Relaxed structures: In2Al3As5

One point defect at a time was put into In2Al3As5: As-on-Al antisite (site 3 of 3); As vacancy (site 1 of 5); As vacancy (site 4 of 5). The perfect cell has 30 atoms. Its lattice was held, and the atoms relaxed.

In2Al3As5 (Cm), relaxed in r2SCAN (VASP):
{"group": "Cm", "cell": {"a": 7.157, "b": 4.132, "c": 17.09, "beta": 98.02}, "sites": [["Al", "2a", 0.0029, 0, 0.0091], ["Al", "2a", 0.297, 0.5, 0.3911], ["Al", "2a", 0.4, 0, 0.1999], ["As", "2a", 0.0506, 0.5, 0.6511], ["As", "2a", 0.1453, 0, 0.4359], ["As", "2a", 0.2486, 0.5, 0.2455], ["As", "2a", 0.3514, 0, 0.0544], ["As", "2a", 0.4547, 0.5, 0.8648], ["In", "2a", 0.1018, 0.5, 0.806], ["In", "2a", 0.1977, 0, 0.5922]]}

In2Al3As5 (Cm), relaxed in PBEsol (VASP):
{"group": "Cm", "cell": {"a": 7.154, "b": 4.131, "c": 17.06, "beta": 98.04}, "sites": [["Al", "2a", 0.0029, 0, 0.009], ["Al", "2a", 0.2972, 0.5, 0.3915], ["Al", "2a", 0.4001, 0, 0.2], ["As", "2a", 0.0506, 0.5, 0.651], ["As", "2a", 0.1454, 0, 0.4363], ["As", "2a", 0.2486, 0.5, 0.2456], ["As", "2a", 0.3513, 0, 0.0541], ["As", "2a", 0.4546, 0.5, 0.8642], ["In", "2a", 0.1017, 0.5, 0.8058], ["In", "2a", 0.1977, 0, 0.5924]]}

A neutral As-on-Al antisite (site 3 of 3) in In2Al3As5 (Cm), 30-atom cell, relaxed in r2SCAN (VASP):
30
Lattice="6.1983 -3.5786 0 0 7.1572 0 -2.0661 1.1929 16.9225" pbc="T T T"
As 0.001 -0.001 2.277
As 4.138 -0.001 2.293
As 2.07 3.574 2.293
In 2.063 -1.191 3.277
In 0.004 2.378 3.284
In 4.141 2.387 3.284
As 2.05 -1.184 5.897
As -0.002 2.374 5.904
As 4.141 2.394 5.904
In 4.113 -2.374 6.893
In 2.078 1.201 6.897
In -0.001 4.757 6.897
As 3.981 -2.298 9.521
As 2.216 1.278 9.525
As 0.001 4.599 9.525
As -0.001 0.001 10.246
Al 4.132 -0.001 10.328
Al 2.067 3.579 10.328
As 0.001 -0.001 12.808
As 4.133 -0.001 12.782
As 2.067 3.578 12.782
Al 2.08 -1.201 13.545
Al 0.002 2.403 13.546
Al 4.118 2.376 13.546
As 2.06 -1.189 16.005
As 0 2.383 16.004
As 4.135 2.387 16.004
Al 4.13 -2.384 16.765
Al 2.067 1.195 16.776
Al -0.001 4.77 16.776

A neutral As-on-Al antisite (site 3 of 3) in In2Al3As5 (Cm), 30-atom cell, relaxed in PBEsol (VASP):
30
Lattice="6.1959 -3.5772 0 0 7.1544 0 -2.0653 1.1924 16.893" pbc="T T T"
As 0.001 -0.001 2.282
As 4.137 -0.001 2.298
As 2.07 3.572 2.298
In 2.063 -1.191 3.273
In 0.004 2.377 3.282
In 4.14 2.385 3.282
As 2.049 -1.183 5.886
As -0.002 2.375 5.896
As 4.138 2.392 5.896
In 4.111 -2.374 6.876
In 2.075 1.2 6.881
In -0.001 4.757 6.881
As 3.994 -2.306 9.497
As 2.199 1.268 9.503
As 0.002 4.616 9.503
As -0.002 0.001 10.222
Al 4.131 -0.001 10.305
Al 2.066 3.577 10.305
As 0.002 -0.001 12.781
As 4.132 -0.002 12.761
As 2.068 3.577 12.761
Al 2.078 -1.2 13.52
Al 0.002 2.399 13.52
Al 4.12 2.376 13.52
As 2.057 -1.188 15.982
As 0 2.381 15.981
As 4.133 2.387 15.981
Al 4.127 -2.383 16.736
Al 2.066 1.195 16.747
Al -0.002 4.768 16.747

A neutral As vacancy (site 1 of 5) in In2Al3As5 (Cm), 30-atom cell, spin-polarized, relaxed in r2SCAN (VASP):
29
Lattice="6.1983 -3.5786 0 0 7.1572 0 -2.0661 1.1929 16.9225" pbc="T T T"
As -0.033 0.019 2.163
As 4.124 -0.037 2.192
As 2.094 3.604 2.192
In 2.041 -1.178 3.237
In 0.01 2.387 3.217
In 4.136 2.376 3.217
As 2.06 -1.19 5.893
As 0.011 2.391 5.869
As 4.133 2.374 5.869
In 4.143 -2.392 6.889
In 2.067 1.199 6.915
In -0.005 4.767 6.915
As 4.154 -2.398 9.57
As 2.069 1.214 9.585
As -0.017 4.759 9.585
Al 0.034 -0.019 10.375
Al 4.103 -0.023 10.37
Al 2.072 3.615 10.37
As 0.064 -0.037 12.865
As 4.097 -0.036 12.856
As 2.08 3.628 12.856
Al 0.014 2.38 13.537
Al 4.144 2.377 13.537
Al 2.089 -1.206 13.949
As -0.008 2.393 15.983
As 4.122 2.389 15.983
Al 4.035 -2.33 16.611
Al 2.049 1.142 16.655
Al 0.036 4.812 16.655

A neutral As vacancy (site 1 of 5) in In2Al3As5 (Cm), 30-atom cell, spin-polarized, relaxed in PBEsol (VASP):
29
Lattice="6.1959 -3.5772 0 0 7.1544 0 -2.0653 1.1924 16.893" pbc="T T T"
As -0.021 0.012 2.161
As 4.126 -0.044 2.172
As 2.101 3.603 2.172
In 2.056 -1.187 3.237
In 0.014 2.385 3.2
In 4.137 2.372 3.2
As 2.058 -1.188 5.888
As 0.014 2.393 5.85
As 4.131 2.369 5.85
In 4.145 -2.393 6.867
In 2.065 1.203 6.903
In -0.009 4.764 6.903
As 4.15 -2.396 9.545
As 2.062 1.223 9.568
As -0.029 4.757 9.568
Al 0.03 -0.017 10.358
Al 4.089 -0.024 10.357
Al 2.065 3.625 10.357
As 0.064 -0.037 12.853
As 4.073 -0.039 12.851
As 2.07 3.647 12.851
Al 0.005 2.384 13.519
Al 4.134 2.381 13.519
Al 2.071 -1.195 13.981
As 0.002 2.393 15.97
As 4.124 2.379 15.97
Al 4.018 -2.32 16.576
Al 2.051 1.071 16.59
Al 0.098 4.842 16.59

A neutral As vacancy (site 4 of 5) in In2Al3As5 (Cm), 30-atom cell, spin-polarized, relaxed in r2SCAN (VASP):
29
Lattice="6.1983 -3.5786 0 0 7.1572 0 -2.0661 1.1929 16.9225" pbc="T T T"
As 4.143 -0.091 2.331
As 0.084 0.036 2.331
As 1.995 3.62 2.358
In 4.144 2.379 2.959
In 2.077 -1.185 3.486
In -0.001 2.372 3.486
As 2.07 -1.107 6.08
As -0.072 2.34 6.08
In 2.416 1.516 6.81
In 4.027 4.307 6.81
In -0.365 4.982 6.783
As 2.095 1.203 9.498
As 4.138 4.741 9.498
As 0.002 4.77 9.489
Al 4.148 -0.002 10.251
Al 2.076 3.573 10.274
Al 0.01 7.145 10.251
As 0.017 0.001 12.748
As 4.14 -0.015 12.748
As 2.068 3.578 12.762
Al 2.073 -1.197 13.529
Al 0.007 2.382 13.529
Al 4.143 2.38 13.511
As 0.009 2.388 16.021
As 4.132 2.386 16.006
As 2.068 5.956 16.021
Al 4.145 -2.385 16.781
Al 2.071 1.181 16.781
Al -0.008 4.776 16.796

A neutral As vacancy (site 4 of 5) in In2Al3As5 (Cm), 30-atom cell, spin-polarized, relaxed in PBEsol (VASP):
29
Lattice="6.1959 -3.5772 0 0 7.1544 0 -2.0653 1.1924 16.893" pbc="T T T"
As 4.149 -0.079 2.354
As 0.077 0.023 2.354
As 2.019 3.604 2.382
In 4.152 2.372 3.093
In 2.084 -1.19 3.478
In 0.007 2.367 3.478
As 2.061 -1.108 6.072
As -0.075 2.346 6.072
In -0.386 4.992 6.731
In 2.415 1.516 6.765
In 4.026 4.305 6.765
As -0.004 4.772 9.435
As 2.093 1.206 9.451
As 4.132 4.739 9.451
Al 4.144 0 10.21
Al 2.071 3.574 10.238
Al 0.007 7.143 10.21
As 0.018 0.002 12.713
As 4.138 -0.017 12.713
As 2.065 3.577 12.733
Al 2.072 -1.194 13.506
Al 0.005 2.38 13.506
Al 4.143 2.378 13.482
As 2.068 -1.194 16.004
As 0.003 2.383 16.004
As 4.136 2.382 15.983
Al 2.072 1.193 16.769
Al 0.002 4.768 16.786
Al 4.134 4.763 16.769
